Relaxed structures from a DFT study of Ga on Nb's site in LiNbO3 (R3c)

They can include metastable forms and reference structures, such as a clean host or a free molecule. Learned potentials proposed many of the starting structures, and made any amorphous part.

A periodic cell (GaLi16Nb15O48, charge +2), relaxed in DD-RSH-CAM:
80
Lattice="-5.1376 -8.8986 0 -10.2753 0 0 -5.1376 -2.9662 -9.2559" pbc="T T T"
Li -17.963 -7.414 -9.252
Nb -12.897 -10.364 -8.571
Nb -10.248 -5.94 -8.569
Nb -17.996 -10.377 -8.536
Nb -15.369 -5.915 -8.541
O -6.886 -2.915 -7.781
O -14.511 -10.61 -7.669
O -9.355 -10.553 -7.652
O -17.363 -8.85 -7.651
O -14.365 -7.222 -7.651
O -9.212 -7.183 -7.65
O -11.869 -6.246 -7.674
O -9.73 -4.407 -7.653
O -12.197 -8.956 -7.599
O -6.708 -6.127 -7.648
O -14.704 -4.423 -7.634
O -11.893 -2.775 -7.625
Li -12.743 -4.557 -7.115
Li -7.862 -4.503 -7.075
Li -15.405 -8.894 -6.977
Li -10.191 -8.8 -7.04
Ga -5.31 -2.952 -6.923
Nb -12.833 -7.435 -6.243
Nb -7.634 -7.415 -6.244
Nb -10.301 -2.93 -6.231
O -11.187 -7.752 -5.36
O -8.198 -5.814 -5.383
O -11.41 -4.21 -5.357
O -16.029 -10.325 -5.339
O -13.831 -8.713 -5.347
O -8.694 -8.652 -5.335
O -16.315 -7.628 -5.34
O -13.384 -5.877 -5.339
O -8.701 -3.227 -5.336
O -5.62 -1.811 -5.265
O -5.859 -4.007 -5.232
Li -10.188 -5.965 -4.787
Li -15.338 -5.917 -4.597
O -5.125 -2.976 -4.63
Li -7.711 -1.545 -4.594
Li -7.58 -10.161 -4.475
Nb -15.357 -8.885 -3.915
Nb -10.209 -8.821 -3.876
Nb -7.784 -4.466 -3.876
Nb -12.715 -4.612 -3.824
O -6.681 -5.705 -3.052
O -4.133 -4.752 -3.058
O -12.273 -2.972 -3.095
O -4.049 -1.259 -3.066
O -11.829 -9.161 -3.047
O -6.702 -9.137 -3.022
O -14.772 -7.394 -3
O -9.599 -7.362 -2.987
O -9.372 -4.691 -3.007
O -7.159 -2.928 -3.026
O -9.245 -1.275 -3.011
O -11.79 -5.865 -2.946
Li -5.12 -2.984 -2.497
Li -12.843 -7.506 -2.265
Li -7.621 -7.429 -2.34
Li -10.285 -2.92 -2.32
Nb -5.121 -5.918 -1.597
Nb -7.667 -1.503 -1.6
Nb -2.585 -1.484 -1.596
Nb -10.255 -5.944 -1.515
O -8.348 -8.867 -0.763
O -13.428 -8.841 -0.756
O -6.155 -7.226 -0.761
O -11.196 -1.742 -0.766
Li -15.408 -8.904 -0.672
O -11.25 -7.238 -0.658
O -13.783 -6.16 -0.698
O -8.61 -6.136 -0.679
O -10.875 -4.431 -0.677
O -5.737 -4.41 -0.724
O -8.692 -2.772 -0.702
O -3.557 -2.788 -0.709
O -6.065 -1.714 -0.707
Li -7.667 -4.401 -0.032
Li -5.146 -0.027 -0.002

A periodic cell (GaLi16Nb15O48, charge +1, net moment 1 μB), relaxed in DD-RSH-CAM:
80
Lattice="-5.1376 -8.8986 0 -10.2753 0 0 -5.1376 -2.9662 -9.2559" pbc="T T T"
Li -17.986 -7.447 -9.24
Nb -18.047 -10.394 -8.558
Nb -15.401 -6.015 -8.565
Nb -12.876 -10.378 -8.52
Nb -10.247 -5.939 -8.55
O -9.389 -10.698 -7.762
O -14.507 -10.602 -7.65
O -14.381 -7.271 -7.657
O -9.256 -7.242 -7.67
O -11.881 -6.244 -7.671
O -6.73 -6.184 -7.666
O -14.671 -4.527 -7.666
O -6.809 -2.861 -7.708
O -11.872 -2.787 -7.692
O -17.424 -8.884 -7.647
O -12.184 -8.939 -7.583
O -9.723 -4.431 -7.626
Li -10.219 -8.896 -7.137
Li -12.743 -4.565 -7.137
Li -15.44 -8.893 -6.949
Li -7.813 -4.495 -6.906
Ga -5.344 -3.302 -6.711
Nb -12.823 -7.44 -6.21
Nb -7.706 -7.429 -6.229
Nb -10.351 -2.906 -6.245
O -16.075 -10.306 -5.354
O -8.361 -5.913 -5.382
O -6.266 -4.3 -5.406
O -11.507 -4.152 -5.376
O -13.858 -8.717 -5.342
O -8.715 -8.68 -5.297
O -11.219 -7.737 -5.303
O -16.359 -7.634 -5.338
O -13.421 -5.887 -5.346
O -8.785 -3.204 -5.322
O -4.301 -2.442 -5.276
O -5.354 -1.684 -5.192
Li -5.147 -5.84 -4.702
Li -10.133 -5.845 -4.608
Li -7.652 -10.234 -4.473
Li -7.958 -1.518 -4.492
Nb -7.613 -4.447 -4.004
Nb -15.403 -8.854 -3.915
Nb -10.195 -8.796 -3.82
Nb -12.745 -4.577 -3.828
O -11.845 -9.163 -3.074
O -9.315 -4.731 -3.068
O -4.182 -4.666 -3.11
O -12.264 -2.963 -3.052
O -7.101 -2.909 -3.079
O -9.254 -1.279 -3.062
O -6.736 -9.138 -3.016
O -14.78 -7.378 -3.016
O -11.795 -5.835 -2.989
O -6.67 -5.735 -3.047
O -4.087 -1.232 -2.962
O -9.55 -7.346 -2.944
Li -10.215 -2.98 -2.408
Li -5.096 -2.959 -2.356
Li -7.605 -7.409 -2.291
Li -12.817 -7.475 -2.234
Nb -10.18 -5.906 -1.562
Nb -5.14 -5.917 -1.621
Nb -7.679 -1.519 -1.621
Nb -2.548 -1.478 -1.556
O -13.413 -8.852 -0.798
O -8.309 -8.855 -0.709
O -11.232 -7.187 -0.723
O -6.147 -7.199 -0.736
O -13.786 -6.159 -0.737
O -10.873 -4.391 -0.727
O -5.73 -4.401 -0.744
O -8.682 -2.791 -0.736
O -3.556 -2.778 -0.687
O -11.189 -1.703 -0.712
O -6.076 -1.728 -0.713
O -8.592 -6.123 -0.645
Li -15.37 -8.863 -0.261
Li -10.317 -8.875 -0.023
Li -7.642 -4.41 -0.01

A periodic cell (GaLi16Nb15O48), relaxed in DD-RSH-CAM:
80
Lattice="-5.1376 -8.8986 0 -10.2753 0 0 -5.1376 -2.9662 -9.2559" pbc="T T T"
Li -12.819 -7.379 -9.214
Li -7.691 -7.374 -9.23
Li -10.209 -3.025 -9.247
Li -15.392 -3.073 -9.14
Nb -17.729 -10.326 -8.664
Nb -15.422 -5.963 -8.559
Nb -12.833 -10.362 -8.509
Nb -10.268 -5.952 -8.535
O -14.858 -4.473 -7.778
O -17.279 -8.857 -7.657
O -14.397 -7.243 -7.657
O -9.264 -7.244 -7.67
O -11.909 -6.202 -7.698
O -6.811 -6.203 -7.698
O -11.76 -2.777 -7.707
O -14.442 -10.626 -7.644
O -12.239 -8.868 -7.615
O -9.666 -4.441 -7.631
O -6.704 -2.787 -7.636
O -9.114 -10.647 -7.462
Li -7.738 -4.525 -6.962
Li -13.066 -4.221 -7.044
Li -15.354 -8.868 -6.876
Li -10.251 -8.927 -6.797
O -13.989 -2.527 -6.266
Nb -7.694 -7.405 -6.238
Nb -12.849 -7.341 -6.229
Nb -10.293 -2.973 -6.212
Ga -5.549 -2.869 -6.177
O -16.007 -10.315 -5.368
O -8.757 -8.663 -5.37
O -8.31 -5.896 -5.36
O -13.488 -5.761 -5.376
O -11.06 -10.197 -5.282
O -13.874 -8.62 -5.335
O -16.373 -7.638 -5.32
O -11.264 -7.554 -5.32
O -6.182 -4.299 -5.252
O -11.418 -4.171 -5.33
O -8.696 -3.216 -5.314
Li -7.737 -10.276 -4.846
Li -5.119 -5.856 -4.654
Li -12.887 -10.314 -4.597
Li -10.086 -6.088 -4.593
Nb -10.346 -8.983 -3.933
Nb -15.416 -8.888 -3.902
Nb -7.596 -4.447 -3.941
Nb -12.76 -4.611 -3.823
O -9.672 -7.4 -3.052
O -9.353 -4.745 -3.057
O -4.18 -4.704 -3.055
O -12.294 -2.976 -3.097
O -4.151 -1.326 -3.066
O -11.928 -9.117 -2.96
O -6.774 -9.138 -3.049
O -14.79 -7.392 -2.994
O -6.702 -5.766 -2.981
O -7.11 -2.944 -3.001
O -9.264 -1.281 -3.038
O -11.866 -5.875 -2.941
Li -7.732 -7.492 -2.397
Li -12.854 -7.521 -2.306
Li -10.251 -2.971 -2.294
Li -5.113 -3.018 -2.261
Nb -10.122 -5.907 -1.672
Nb -5.14 -5.979 -1.569
Nb -7.714 -1.492 -1.567
Nb -2.582 -1.496 -1.631
O -10.885 -4.484 -0.774
O -8.736 -2.813 -0.752
O -11.244 -1.784 -0.789
O -13.447 -8.879 -0.678
O -8.293 -8.887 -0.725
O -11.201 -7.275 -0.711
O -6.1 -7.252 -0.655
O -8.582 -6.175 -0.704
O -5.732 -4.438 -0.727
O -3.611 -2.777 -0.738
O -6.093 -1.739 -0.7
O -13.786 -6.207 -0.64

A periodic cell (GaLi16Nb15O48, charge -1, net moment 1 μB), relaxed in DD-RSH-CAM:
80
Lattice="-5.1376 -8.8986 0 -10.2753 0 0 -5.1376 -2.9662 -9.2559" pbc="T T T"
Li -5.151 -2.957 -9.187
Nb -18.012 -10.382 -8.532
Nb -12.83 -10.415 -8.536
Nb -15.412 -5.94 -8.536
Nb -10.279 -5.904 -8.542
O -14.471 -10.619 -7.669
O -17.38 -8.862 -7.658
O -12.209 -8.887 -7.67
O -14.394 -7.241 -7.667
O -9.256 -7.218 -7.686
O -11.881 -6.181 -7.651
O -14.797 -4.44 -7.663
O -9.652 -4.416 -7.658
O -11.826 -2.766 -7.681
O -6.683 -2.773 -7.663
O -9.321 -10.623 -7.625
O -6.751 -6.176 -7.65
Li -10.214 -8.854 -7.086
Li -15.432 -8.919 -6.97
Li -12.87 -4.397 -6.901
Li -7.617 -4.422 -6.887
Ga -5.108 -3.109 -6.361
Nb -12.857 -7.449 -6.238
Nb -7.731 -7.416 -6.226
Nb -10.278 -2.956 -6.234
O -16.05 -10.347 -5.353
O -13.877 -8.734 -5.367
O -8.756 -8.733 -5.379
O -11.228 -7.767 -5.365
O -11.282 -4.256 -5.377
O -10.989 -10.476 -5.267
O -16.383 -7.654 -5.338
O -13.439 -5.963 -5.332
O -8.353 -5.926 -5.349
O -6.217 -4.302 -5.33
O -13.777 -3.285 -5.327
O -8.677 -3.18 -5.332
Li -5.163 -5.886 -4.67
Li -2.659 -1.544 -4.739
Li -10.276 -5.807 -4.55
Li -7.793 -1.498 -4.612
Nb -12.903 -4.369 -3.974
Nb -7.595 -4.421 -3.972
Nb -15.432 -8.884 -3.914
Nb -10.26 -8.846 -3.886
O -11.794 -5.699 -3.078
O -9.293 -4.694 -3.053
O -4.147 -1.297 -3.06
O -11.88 -9.103 -3.006
O -6.759 -9.114 -3.016
O -14.799 -7.389 -3.035
O -9.625 -7.379 -3.018
O -6.685 -5.746 -3.015
O -4.189 -4.697 -3.012
O -12.233 -2.907 -3.029
O -7.075 -2.906 -3.028
O -9.258 -1.285 -3.049
Li -10.238 -2.999 -2.386
Li -7.71 -7.366 -2.266
Li -12.795 -7.33 -2.328
Li -5.128 -2.957 -2.313
Nb -10.282 -5.869 -1.638
Nb -5.15 -5.926 -1.606
Nb -7.712 -1.464 -1.6
Nb -2.56 -1.481 -1.608
O -11.303 -7.173 -0.755
O -13.467 -8.863 -0.708
O -8.327 -8.86 -0.731
O -6.156 -7.227 -0.726
O -13.814 -6.166 -0.703
O -8.673 -6.159 -0.722
O -10.892 -4.369 -0.725
O -5.754 -4.413 -0.72
O -8.716 -2.758 -0.723
O -3.592 -2.764 -0.738
O -11.241 -1.698 -0.696
O -6.094 -1.707 -0.705
Li -10.298 -8.825 -0.019
Li -12.846 -4.453 -0.011
Li -7.715 -4.483 -0.043

A periodic cell (GaLi16Nb15O48, charge -2), relaxed in DD-RSH-CAM:
80
Lattice="-5.1376 -8.8986 0 -10.2753 0 0 -5.1376 -2.9662 -9.2559" pbc="T T T"
Li -5.148 -2.973 -9.139
Nb -18.003 -10.378 -8.536
Nb -12.837 -10.39 -8.535
Nb -15.407 -5.919 -8.537
Nb -10.276 -5.931 -8.523
O -14.477 -10.61 -7.67
O -17.36 -8.857 -7.668
O -12.243 -8.851 -7.675
O -14.409 -7.233 -7.664
O -6.769 -6.181 -7.682
O -11.9 -6.147 -7.653
O -11.82 -2.768 -7.677
O -9.302 -10.624 -7.639
O -9.289 -7.234 -7.648
O -14.83 -4.427 -7.647
O -9.645 -4.426 -7.648
O -6.697 -2.741 -7.645
Li -15.413 -8.903 -6.983
Li -10.304 -9.002 -6.906
Li -12.927 -4.352 -6.914
Li -7.596 -4.426 -6.916
Ga -5.143 -2.966 -6.251
Nb -12.851 -7.408 -6.228
Nb -7.713 -7.419 -6.228
Nb -10.274 -2.965 -6.226
O -16.042 -10.344 -5.35
O -13.855 -8.72 -5.352
O -11.24 -7.631 -5.351
O -8.329 -5.913 -5.361
O -11.27 -4.256 -5.36
O -10.86 -10.292 -5.32
O -8.683 -8.716 -5.34
O -16.358 -7.636 -5.341
O -13.489 -5.927 -5.335
O -6.213 -4.26 -5.324
O -13.76 -3.249 -5.326
O -8.669 -3.157 -5.33
Li -12.789 -10.388 -4.718
Li -5.163 -5.871 -4.711
Li -12.89 -1.529 -4.732
Li -10.277 -5.932 -4.586
Nb -10.316 -8.999 -3.969
Nb -12.915 -4.365 -3.969
Nb -7.603 -4.425 -3.97
Nb -15.414 -8.897 -3.911
O -9.69 -7.4 -3.074
O -11.839 -5.703 -3.072
O -9.298 -4.699 -3.077
O -11.924 -9.132 -3.016
O -6.757 -9.113 -3.023
O -14.787 -7.395 -3.021
O -6.684 -5.756 -3.017
O -4.202 -4.678 -3.004
O -12.226 -2.911 -3.017
O -7.085 -2.927 -2.999
O -9.287 -1.295 -3.02
O -4.135 -1.301 -2.999
Li -12.798 -7.362 -2.359
Li -7.775 -7.395 -2.36
Li -10.258 -3.039 -2.354
Li -5.136 -2.969 -2.311
Nb -10.278 -5.934 -1.692
Nb -5.151 -5.936 -1.599
Nb -7.712 -1.472 -1.598
Nb -2.566 -1.484 -1.598
O -11.307 -7.207 -0.76
O -8.661 -6.189 -0.754
O -10.862 -4.404 -0.76
O -13.471 -8.872 -0.699
O -8.326 -8.872 -0.712
O -6.139 -7.23 -0.706
O -13.802 -6.157 -0.709
O -5.758 -4.418 -0.713
O -8.713 -2.772 -0.713
O -3.579 -2.776 -0.714
O -11.232 -1.7 -0.698
O -6.094 -1.707 -0.705
Li -10.299 -8.846 -0.036
Li -12.795 -4.455 -0.046
Li -7.737 -4.481 -0.049

A periodic cell (GaLi16Nb15O48, charge -4), relaxed in DD-RSH-CAM:
80
Lattice="-5.1376 -8.8986 0 -10.2753 0 0 -5.1376 -2.9662 -9.2559" pbc="T T T"
Li -10.274 -11.829 -9.148
Nb -12.797 -10.443 -8.613
Nb -10.236 -5.984 -8.617
Nb -17.992 -10.358 -8.535
Nb -15.405 -5.904 -8.539
O -14.48 -10.602 -7.65
O -17.333 -8.853 -7.655
O -14.431 -7.222 -7.661
O -6.766 -6.16 -7.677
O -11.841 -2.762 -7.674
O -9.301 -10.596 -7.647
O -12.299 -8.859 -7.605
O -9.257 -7.252 -7.648
O -11.904 -6.137 -7.637
O -14.804 -4.421 -7.646
O -9.697 -4.436 -7.576
O -6.667 -2.759 -7.631
Li -15.371 -8.916 -6.979
Li -10.334 -9.003 -6.934
Li -12.883 -4.39 -6.932
Li -7.618 -4.426 -6.924
Nb -12.775 -7.392 -6.314
Nb -10.2 -2.968 -6.311
Ga -5.152 -2.957 -6.256
Nb -7.721 -7.411 -6.226
O -8.337 -5.906 -5.357
O -16.03 -10.318 -5.341
O -10.871 -10.278 -5.32
O -8.666 -8.72 -5.327
O -13.861 -8.628 -5.277
O -16.368 -7.602 -5.339
O -11.201 -7.62 -5.349
O -13.475 -5.886 -5.339
O -6.199 -4.271 -5.316
O -11.278 -4.164 -5.283
O -13.787 -3.208 -5.319
O -8.628 -3.15 -5.328
Li -12.794 -10.349 -4.731
Li -15.402 -5.887 -4.718
Li -12.839 -1.542 -4.711
Li -10.278 -5.886 -4.592
Nb -12.891 -4.41 -4.069
Nb -10.315 -8.981 -3.968
Nb -15.374 -8.947 -4.002
Nb -7.597 -4.409 -3.965
O -9.67 -7.392 -3.066
O -11.818 -5.718 -3.061
O -9.299 -4.677 -3.078
O -11.924 -9.112 -3.015
O -6.765 -9.115 -3.009
O -6.71 -5.744 -3.007
O -4.208 -4.679 -2.987
O -12.285 -2.923 -2.956
O -7.057 -2.92 -2.99
O -9.259 -1.315 -3.022
O -4.158 -1.285 -2.993
O -14.85 -7.412 -2.946
Li -12.815 -7.361 -2.367
Li -10.287 -3.039 -2.386
Li -7.741 -7.412 -2.34
Li -5.09 -2.983 -2.313
Nb -10.285 -5.928 -1.692
Nb -5.074 -5.933 -1.686
Nb -2.487 -1.47 -1.688
Nb -7.718 -1.464 -1.597
O -11.289 -7.215 -0.751
O -8.672 -6.154 -0.753
O -10.872 -4.397 -0.757
O -13.478 -8.865 -0.696
O -8.317 -8.838 -0.698
O -13.756 -6.153 -0.707
O -5.748 -4.385 -0.692
O -8.691 -2.778 -0.703
O -11.189 -1.695 -0.698
O -6.103 -1.669 -0.703
O -6.148 -7.143 -0.621
O -3.589 -2.689 -0.644
Li -12.801 -4.416 -0.064
Li -10.247 -8.863 -0.047
Li -7.687 -4.505 -0.044

A periodic cell (GaLi16Nb15O48, charge -3, net moment 1 μB), relaxed in DD-RSH-CAM:
80
Lattice="-5.1376 -8.8986 0 -10.2753 0 0 -5.1376 -2.9662 -9.2559" pbc="T T T"
Li -5.146 -2.951 -9.144
Nb -12.82 -10.432 -8.58
Nb -10.258 -5.972 -8.581
Nb -18 -10.372 -8.537
Nb -15.41 -5.914 -8.539
O -14.483 -10.602 -7.654
O -17.35 -8.859 -7.662
O -14.423 -7.229 -7.664
O -6.771 -6.177 -7.682
O -11.833 -2.767 -7.677
O -9.304 -10.615 -7.645
O -12.286 -8.863 -7.632
O -9.276 -7.248 -7.649
O -11.906 -6.14 -7.636
O -14.822 -4.427 -7.649
O -9.683 -4.434 -7.61
O -6.686 -2.757 -7.637
Li -15.395 -8.908 -6.978
Li -10.329 -9.012 -6.922
Li -12.909 -4.368 -6.92
Li -7.614 -4.436 -6.921
Nb -12.807 -7.399 -6.282
Nb -10.236 -2.977 -6.276
Ga -5.152 -2.967 -6.254
Nb -7.722 -7.42 -6.228
O -11.223 -7.63 -5.352
O -8.336 -5.914 -5.36
O -16.04 -10.341 -5.341
O -10.869 -10.29 -5.322
O -13.868 -8.665 -5.306
O -8.679 -8.725 -5.335
O -16.369 -7.627 -5.342
O -13.488 -5.913 -5.327
O -6.211 -4.272 -5.322
O -11.277 -4.206 -5.318
O -13.778 -3.237 -5.326
O -8.651 -3.156 -5.331
Li -12.795 -10.367 -4.731
Li -5.156 -5.889 -4.716
Li -12.871 -1.544 -4.723
Li -10.28 -5.913 -4.588
Nb -10.319 -8.993 -3.969
Nb -15.393 -8.933 -3.966
Nb -12.913 -4.404 -4.024
Nb -7.603 -4.421 -3.967
O -9.684 -7.399 -3.073
O -11.834 -5.717 -3.068
O -9.303 -4.694 -3.079
O -11.929 -9.128 -3.018
O -6.764 -9.114 -3.011
O -14.832 -7.413 -2.975
O -6.7 -5.753 -3.013
O -4.21 -4.673 -2.986
O -12.27 -2.926 -2.98
O -7.075 -2.928 -2.995
O -9.278 -1.312 -3.023
O -4.15 -1.295 -2.998
Li -12.813 -7.369 -2.365
Li -10.279 -3.047 -2.373
Li -7.762 -7.404 -2.35
Li -5.118 -2.972 -2.304
Nb -10.286 -5.936 -1.692
Nb -5.108 -5.939 -1.651
Nb -2.52 -1.478 -1.655
Nb -7.72 -1.472 -1.598
O -11.302 -7.217 -0.757
O -8.673 -6.177 -0.756
O -10.872 -4.405 -0.761
O -13.479 -8.873 -0.699
O -8.325 -8.86 -0.699
O -13.78 -6.158 -0.71
O -5.757 -4.405 -0.691
O -8.708 -2.781 -0.71
O -3.591 -2.722 -0.673
O -11.212 -1.7 -0.7
O -6.106 -1.694 -0.706
O -6.151 -7.175 -0.649
Li -12.801 -4.434 -0.057
Li -10.279 -8.864 -0.038
Li -7.719 -4.501 -0.044

A periodic cell (GaLi16Nb15O48, net moment 2 μB), relaxed in DD-RSH-CAM:
80
Lattice="-5.1376 -8.8986 0 -10.2753 0 0 -5.1376 -2.9662 -9.2559" pbc="T T T"
Li -10.282 -2.985 -9.25
Li -12.862 -7.417 -9.234
Nb -10.275 -5.951 -8.558
Nb -18 -10.374 -8.534
Nb -12.844 -10.383 -8.526
Nb -15.392 -5.891 -8.533
O -14.484 -10.629 -7.668
O -9.344 -10.572 -7.686
O -12.243 -8.868 -7.658
O -17.368 -8.842 -7.671
O -14.393 -7.205 -7.663
O -9.264 -7.209 -7.655
O -11.906 -6.183 -7.689
O -6.757 -6.14 -7.685
O -9.707 -4.41 -7.676
O -14.802 -4.393 -7.645
O -11.879 -2.772 -7.64
O -6.728 -2.781 -7.638
Li -7.816 -4.431 -7.052
Li -12.831 -4.541 -7.048
Li -15.398 -8.881 -6.947
Li -10.262 -8.886 -6.907
Ga -5.167 -2.838 -6.461
Nb -12.849 -7.408 -6.228
Nb -7.665 -7.411 -6.245
Nb -10.291 -2.949 -6.235
O -16.015 -10.329 -5.359
O -13.857 -8.695 -5.352
O -16.337 -7.644 -5.362
O -11.232 -7.624 -5.352
O -13.445 -5.862 -5.373
O -8.218 -5.825 -5.386
O -11.367 -4.212 -5.358
O -8.673 -3.224 -5.365
O -10.843 -10.288 -5.322
O -8.689 -8.638 -5.338
O -6.013 -4.228 -5.284
O -13.807 -3.042 -5.298
Li -7.606 -1.553 -4.669
Li -7.705 -10.288 -4.589
Li -15.33 -5.908 -4.601
Li -10.258 -6.051 -4.547
Nb -10.317 -8.989 -3.974
Nb -15.395 -8.906 -3.916
Nb -12.802 -4.483 -3.884
Nb -7.772 -4.479 -3.889
O -6.752 -9.149 -3.051
O -9.706 -7.375 -3.059
O -4.21 -4.666 -3.092
O -7.098 -2.945 -3.075
O -11.916 -9.149 -3.027
O -14.806 -7.373 -3.04
O -11.858 -5.777 -3.009
O -6.724 -5.741 -3.019
O -9.372 -4.693 -3.041
O -12.22 -2.964 -3.002
O -9.275 -1.294 -3.025
O -4.104 -1.298 -3.035
Li -5.139 -2.975 -2.356
Li -12.852 -7.456 -2.275
Li -7.752 -7.442 -2.323
Li -10.299 -2.983 -2.231
Nb -10.272 -6 -1.585
Nb -5.151 -5.944 -1.606
Nb -7.704 -1.48 -1.614
Nb -2.575 -1.485 -1.604
O -13.456 -8.867 -0.723
O -8.304 -8.874 -0.715
O -11.297 -7.259 -0.699
O -6.143 -7.228 -0.713
O -13.796 -6.169 -0.74
O -8.645 -6.196 -0.721
O -10.86 -4.45 -0.734
O -5.744 -4.419 -0.731
O -8.724 -2.769 -0.729
O -3.58 -2.774 -0.716
O -11.217 -1.721 -0.726
O -6.093 -1.728 -0.732
Li -15.413 -8.901 -0.035
Li -12.801 -4.445 -0.009

A periodic cell (GaLi16Nb15O48, charge -1, atomic moments summing to 0.8 μB), relaxed in r2SCAN:
80
Lattice="-5.1376 -8.8986 0 -10.2753 0 0 -5.1376 -2.9662 -9.2559" pbc="T T T"
Li -15.434 -11.808 -9.253
Li -17.976 -7.416 -9.248
Li -5.144 -2.955 -9.166
Nb -18.012 -10.383 -8.539
Nb -12.832 -10.416 -8.543
Nb -15.412 -5.927 -8.542
Nb -10.278 -5.909 -8.541
O -14.527 -10.567 -7.672
O -12.144 -8.86 -7.673
O -17.305 -8.837 -7.666
O -14.422 -7.315 -7.67
O -9.282 -7.29 -7.678
O -11.944 -6.118 -7.651
O -6.811 -6.12 -7.661
O -14.726 -4.406 -7.654
O -9.572 -4.394 -7.658
O -11.842 -2.843 -7.687
O -6.694 -2.84 -7.656
O -9.376 -10.58 -7.618
Li -10.237 -8.892 -7.006
Li -15.431 -8.918 -6.943
Li -12.865 -4.405 -6.899
Li -7.635 -4.426 -6.883
Ga -5.106 -3.069 -6.373
Nb -12.868 -7.442 -6.251
Nb -7.724 -7.417 -6.233
Nb -10.281 -2.958 -6.235
O -16.123 -10.322 -5.356
O -13.856 -8.805 -5.362
O -8.72 -8.8 -5.371
O -11.172 -7.704 -5.379
O -8.411 -5.892 -5.356
O -11.267 -4.336 -5.382
O -6.166 -4.328 -5.361
O -13.748 -3.211 -5.358
O -11.021 -10.443 -5.294
O -16.318 -7.593 -5.345
O -13.523 -5.935 -5.333
O -8.625 -3.122 -5.332
Li -2.634 -1.535 -4.704
Li -10.282 -5.873 -4.559
Li -5.156 -5.888 -4.643
Li -7.761 -1.493 -4.604
Nb -12.901 -4.365 -3.983
Nb -7.6 -4.424 -3.984
Nb -15.433 -8.888 -3.915
Nb -10.259 -8.869 -3.902
O -11.821 -5.776 -3.086
O -9.34 -4.639 -3.061
O -4.171 -1.383 -3.054
O -11.945 -9.058 -3.025
O -6.828 -9.059 -3.033
O -14.724 -7.368 -3.033
O -9.56 -7.362 -3.04
O -6.705 -5.819 -3.026
O -4.247 -4.643 -3.019
O -12.153 -2.885 -3.036
O -7.009 -2.878 -3.03
O -9.29 -1.357 -3.039
Li -7.715 -7.378 -2.263
Li -12.808 -7.346 -2.313
Li -10.247 -2.997 -2.344
Li -5.136 -2.97 -2.285
Nb -10.287 -5.876 -1.651
Nb -5.152 -5.93 -1.606
Nb -7.713 -1.465 -1.606
Nb -2.555 -1.485 -1.615
O -11.286 -7.254 -0.754
O -13.542 -8.838 -0.715
O -8.403 -8.845 -0.734
O -6.134 -7.304 -0.726
O -13.755 -6.107 -0.708
O -8.618 -6.121 -0.726
O -5.828 -4.385 -0.724
O -10.965 -4.348 -0.736
O -8.694 -2.836 -0.72
O -3.568 -2.84 -0.734
O -11.18 -1.641 -0.702
O -6.04 -1.65 -0.708
Li -7.717 -4.48 -0.014

A periodic cell (GaLi16Nb15O48, charge -1, atomic moments summing to 0.8 μB), relaxed in r2SCAN:
80
Lattice="-5.1376 -8.8986 0 -10.2753 0 0 -5.1376 -2.9662 -9.2559" pbc="T T T"
Li -15.434 -11.8 -9.247
Li -7.71 -7.419 -9.233
Li -5.149 -2.958 -9.148
Nb -18.014 -10.385 -8.532
Nb -12.831 -10.417 -8.536
Nb -15.411 -5.92 -8.536
Nb -10.279 -5.903 -8.55
O -14.529 -10.57 -7.678
O -12.141 -8.861 -7.678
O -17.307 -8.838 -7.669
O -14.418 -7.313 -7.677
O -9.277 -7.29 -7.688
O -11.941 -6.125 -7.658
O -6.813 -6.119 -7.663
O -14.737 -4.404 -7.654
O -9.574 -4.393 -7.664
O -11.841 -2.847 -7.691
O -9.376 -10.584 -7.61
O -6.686 -2.834 -7.645
Li -10.222 -8.868 -7.034
Li -15.432 -8.918 -6.938
Li -12.876 -4.401 -6.878
Li -7.622 -4.417 -6.867
Ga -5.11 -3.065 -6.357
Nb -12.864 -7.44 -6.251
Nb -7.724 -7.409 -6.236
Nb -10.283 -2.958 -6.239
O -16.121 -10.324 -5.359
O -13.859 -8.805 -5.374
O -8.726 -8.797 -5.381
O -11.173 -7.709 -5.379
O -8.414 -5.891 -5.355
O -11.272 -4.334 -5.384
O -6.169 -4.337 -5.364
O -13.751 -3.216 -5.361
O -11.018 -10.463 -5.283
O -16.319 -7.596 -5.349
O -13.518 -5.936 -5.338
O -8.628 -3.133 -5.338
Li -2.656 -1.541 -4.704
Li -5.16 -5.884 -4.642
Li -7.773 -1.497 -4.591
Li -10.276 -5.825 -4.531
Nb -12.91 -4.372 -3.987
Nb -7.594 -4.422 -3.983
Nb -15.43 -8.882 -3.923
Nb -10.26 -8.869 -3.902
O -11.821 -5.77 -3.09
O -9.339 -4.647 -3.069
O -9.275 -1.356 -3.056
O -4.157 -1.38 -3.064
O -11.941 -9.057 -3.022
O -6.819 -9.063 -3.029
O -14.725 -7.368 -3.037
O -9.56 -7.37 -3.03
O -6.707 -5.825 -3.03
O -4.25 -4.647 -3.021
O -12.152 -2.891 -3.042
O -7.006 -2.882 -3.034
Li -10.236 -3 -2.351
Li -12.797 -7.338 -2.298
Li -5.13 -2.961 -2.281
Li -7.714 -7.377 -2.237
Nb -10.287 -5.877 -1.645
Nb -5.151 -5.931 -1.608
Nb -7.715 -1.46 -1.61
Nb -2.558 -1.484 -1.615
O -11.291 -7.253 -0.757
O -13.547 -8.839 -0.715
O -8.397 -8.846 -0.733
O -6.137 -7.308 -0.728
O -13.757 -6.115 -0.708
O -8.618 -6.122 -0.726
O -10.965 -4.352 -0.735
O -5.828 -4.393 -0.726
O -8.7 -2.833 -0.729
O -3.573 -2.842 -0.745
O -6.04 -1.655 -0.715
O -11.18 -1.641 -0.704
Li -7.719 -4.483 -0.009
